Relaxed structures: MgSn3O4

One point defect at a time was put into MgSn3O4: O vacancy; Sn-on-Mg antisite; Mg-on-Sn antisite (site 2 of 2). The perfect cell has 32 atoms. Its lattice was held, and the atoms relaxed.

MgSn3O4 (I4mm), relaxed in LDA (CP2K):
{"group": "I4mm", "cell": {"a": 5.354, "c": 9.153}, "sites": [["Mg", "2a", 0, 0, 0.6792], ["O", "8c", 0.2475, 0.2475, 0.2433], ["Sn", "2a", 0, 0, 0.1195], ["Sn", "4b", 0, 0.5, 0.364]]}

A neutral O vacancy in MgSn3O4 (I4mm), 32-atom cell, relaxed in r2SCAN+D3(BJ) (VASP):
31
Lattice="5.379 -5.379 0 5.379 5.379 0 -5.379 0 9.2908" pbc="T T T"
Sn 5.418 -2.723 1.26
Sn 2.656 0.039 1.26
Sn 8.125 0.054 1.283
Sn 5.433 2.746 1.283
O 4.02 -1.359 2.346
O 6.746 -1.315 2.32
O 4.064 1.367 2.32
O 6.786 1.407 2.412
O 4.018 4.018 2.394
O 4.11 -4.027 2.478
O 1.352 -1.269 2.478
Mg 5.394 0.015 2.844
Mg -0.035 -0.035 3.061
Sn 2.636 2.636 3.45
Sn 2.736 -2.643 3.568
Sn -0.035 -2.687 5.91
Sn -2.687 -0.035 5.91
Sn 2.656 -0.004 5.933
Sn -0.004 2.656 5.933
O 1.316 -4.063 6.986
O 4.028 -1.351 7.031
O 4.027 1.329 7.021
O 1.329 4.027 7.021
O -1.349 -1.349 7.053
O 1.311 -1.348 7.054
O -1.348 1.311 7.054
O 1.322 1.322 7.067
Mg 2.666 -2.713 7.538
Mg 2.678 2.678 7.627
Sn -0.027 -0.027 8.207
Sn 5.37 -0.009 8.153

A neutral O vacancy in MgSn3O4 (I4mm), 32-atom cell, relaxed in rev-vdW-DF2 (VASP):
31
Lattice="5.4506 -5.4506 0 5.4506 5.4506 0 -5.4506 0 9.4417" pbc="T T T"
Sn 5.461 -2.764 1.278
Sn 2.687 0.01 1.278
Sn 8.229 0.054 1.311
Sn 5.504 2.778 1.311
O 6.821 -1.342 2.34
O 4.108 1.371 2.34
O 4.067 -1.384 2.389
O 4.064 4.064 2.44
O 4.166 -4.091 2.539
O 1.359 -1.285 2.539
O 6.864 1.414 2.463
Mg 5.457 0.007 2.862
Mg -0.052 -0.052 3.103
Sn 2.664 2.664 3.486
Sn 2.766 -2.685 3.629
Sn -0.028 -2.718 6.014
Sn -2.718 -0.028 6.014
Sn 2.699 0.009 6.037
Sn 0.009 2.699 6.037
O 1.345 -4.106 7.11
O 4.087 -1.364 7.143
O 4.085 1.359 7.144
O 1.359 4.085 7.144
O -1.362 -1.362 7.167
O 1.34 -1.36 7.171
O -1.36 1.34 7.171
O 1.353 1.353 7.194
Mg 2.712 -2.739 7.634
Mg 2.725 2.725 7.74
Sn -0.02 -0.02 8.328
Sn 5.447 -0.003 8.277

A neutral O vacancy in MgSn3O4 (I4mm), 32-atom cell, relaxed in LDA (CP2K):
31
Lattice="5.3541 -5.3541 0 5.3541 5.3541 0 -5.3541 0 9.1534" pbc="T T T"
Sn 5.373 -2.712 1.212
Sn 2.642 0.019 1.212
Sn 8.092 0.046 1.251
Sn 5.401 2.738 1.251
O 3.991 -1.363 2.286
O 6.715 -1.339 2.272
O 4.015 1.361 2.272
O 4.081 -4.008 2.432
O 1.346 -1.273 2.432
O 6.747 1.393 2.365
O 4.003 4.003 2.368
Mg 5.359 0.005 2.836
Mg -0.017 -0.017 3.075
Sn 2.643 2.643 3.421
Sn 2.717 -2.637 3.518
Sn -0.032 -2.677 5.811
Sn -2.677 -0.032 5.811
Sn 2.648 0.003 5.832
Sn 0.003 2.648 5.832
O 1.309 -4.045 6.884
O -1.336 -1.336 6.936
O 1.305 -1.334 6.938
O 4.016 -1.338 6.922
O -1.334 1.305 6.938
O 4.014 1.324 6.918
O 1.324 4.014 6.918
O 1.319 1.319 6.959
Mg 2.658 -2.696 7.479
Mg 2.674 2.674 7.589
Sn 5.345 -0.01 8.039
Sn -0.022 -0.022 8.082

A neutral Sn-on-Mg antisite in MgSn3O4 (I4mm), 32-atom cell, relaxed in r2SCAN+D3(BJ) (VASP):
{"group": "I4mm", "cell": {"a": 7.607, "c": 18.582}, "sites": [["Mg", "2a", 0, 0, 0.6554], ["Mg", "4b", 0, 0.5, 0.407], ["O", "8d", 0, 0.248, 0.8811], ["O", "8d", 0, 0.2484, 0.1282], ["O", "8d", 0, 0.249, 0.3757], ["O", "8d", 0, 0.2537, 0.6259], ["Sn", "2a", 0, 0, 0.1907], ["Sn", "2a", 0, 0, 0.436], ["Sn", "2a", 0, 0, 0.942], ["Sn", "4b", 0, 0.5, 0.1893], ["Sn", "8c", 0.2464, 0.2464, 0.8183], ["Sn", "8c", 0.2481, 0.2481, 0.0666]]}

A neutral Sn-on-Mg antisite in MgSn3O4 (I4mm), 32-atom cell, relaxed in rev-vdW-DF2 (VASP):
{"group": "I4mm", "cell": {"a": 7.708, "c": 18.883}, "sites": [["Mg", "2a", 0, 0, 0.6529], ["Mg", "4b", 0, 0.5, 0.406], ["O", "8d", 0, 0.2483, 0.1283], ["O", "8d", 0, 0.2487, 0.8808], ["O", "8d", 0, 0.2494, 0.3767], ["O", "8d", 0, 0.2532, 0.6259], ["Sn", "2a", 0, 0, 0.1905], ["Sn", "2a", 0, 0, 0.4364], ["Sn", "2a", 0, 0, 0.941], ["Sn", "4b", 0, 0.5, 0.1885], ["Sn", "8c", 0.2474, 0.2474, 0.8189], ["Sn", "8c", 0.2475, 0.2475, 0.0669]]}

A neutral Sn-on-Mg antisite in MgSn3O4 (I4mm), 32-atom cell, relaxed in LDA (CP2K):
{"group": "I4mm", "cell": {"a": 7.572, "c": 18.307}, "sites": [["Mg", "2a", 0, 0, 0.6581], ["Mg", "4b", 0, 0.5, 0.4096], ["O", "8d", 0, 0.2475, 0.8798], ["O", "8d", 0, 0.2481, 0.3762], ["O", "8d", 0, 0.2482, 0.1282], ["O", "8d", 0, 0.2546, 0.6257], ["Sn", "2a", 0, 0, 0.1914], ["Sn", "2a", 0, 0, 0.4371], ["Sn", "2a", 0, 0, 0.941], ["Sn", "4b", 0, 0.5, 0.1897], ["Sn", "8c", 0.2477, 0.2477, 0.066], ["Sn", "8c", 0.248, 0.248, 0.8175]]}

A neutral Mg-on-Sn antisite (site 2 of 2) in MgSn3O4 (I4mm), 32-atom cell, relaxed in r2SCAN+D3(BJ) (VASP):
{"group": "I4mm", "cell": {"a": 7.607, "c": 18.582}, "sites": [["Mg", "2a", 0, 0, 0.1527], ["Mg", "2a", 0, 0, 0.4037], ["Mg", "2a", 0, 0, 0.6666], ["Mg", "4b", 0, 0.5, 0.407], ["O", "8d", 0, 0.2461, 0.8839], ["O", "8d", 0, 0.2495, 0.632], ["O", "8d", 0, 0.2513, 0.3751], ["O", "8d", 0, 0.2538, 0.1273], ["Sn", "2a", 0, 0, 0.9445], ["Sn", "4b", 0, 0.5, 0.1918], ["Sn", "8c", 0.2448, 0.2448, 0.8203], ["Sn", "8c", 0.2458, 0.2458, 0.5702]]}

A neutral Mg-on-Sn antisite (site 2 of 2) in MgSn3O4 (I4mm), 32-atom cell, relaxed in rev-vdW-DF2 (VASP):
{"group": "I4mm", "cell": {"a": 7.708, "c": 18.883}, "sites": [["Mg", "2a", 0, 0, 0.1524], ["Mg", "2a", 0, 0, 0.401], ["Mg", "2a", 0, 0, 0.6642], ["Mg", "4b", 0, 0.5, 0.4059], ["O", "8d", 0, 0.2466, 0.8844], ["O", "8d", 0, 0.2492, 0.6319], ["O", "8d", 0, 0.2516, 0.3752], ["O", "8d", 0, 0.2528, 0.1281], ["Sn", "2a", 0, 0, 0.9447], ["Sn", "4b", 0, 0.5, 0.1911], ["Sn", "8c", 0.2439, 0.2439, 0.8207], ["Sn", "8c", 0.2465, 0.2465, 0.5705]]}

A neutral Mg-on-Sn antisite (site 2 of 2) in MgSn3O4 (I4mm), 32-atom cell, relaxed in LDA (CP2K):
{"group": "I4mm", "cell": {"a": 7.572, "c": 18.307}, "sites": [["Mg", "2a", 0, 0, 0.1566], ["Mg", "2a", 0, 0, 0.4067], ["Mg", "2a", 0, 0, 0.6688], ["Mg", "4b", 0, 0.5, 0.4095], ["O", "8d", 0, 0.2454, 0.8828], ["O", "8d", 0, 0.2502, 0.6312], ["O", "8d", 0, 0.2512, 0.375], ["O", "8d", 0, 0.2541, 0.1275], ["Sn", "2a", 0, 0, 0.944], ["Sn", "4b", 0, 0.5, 0.1919], ["Sn", "8c", 0.2456, 0.2456, 0.8194], ["Sn", "8c", 0.2468, 0.2468, 0.5695]]}
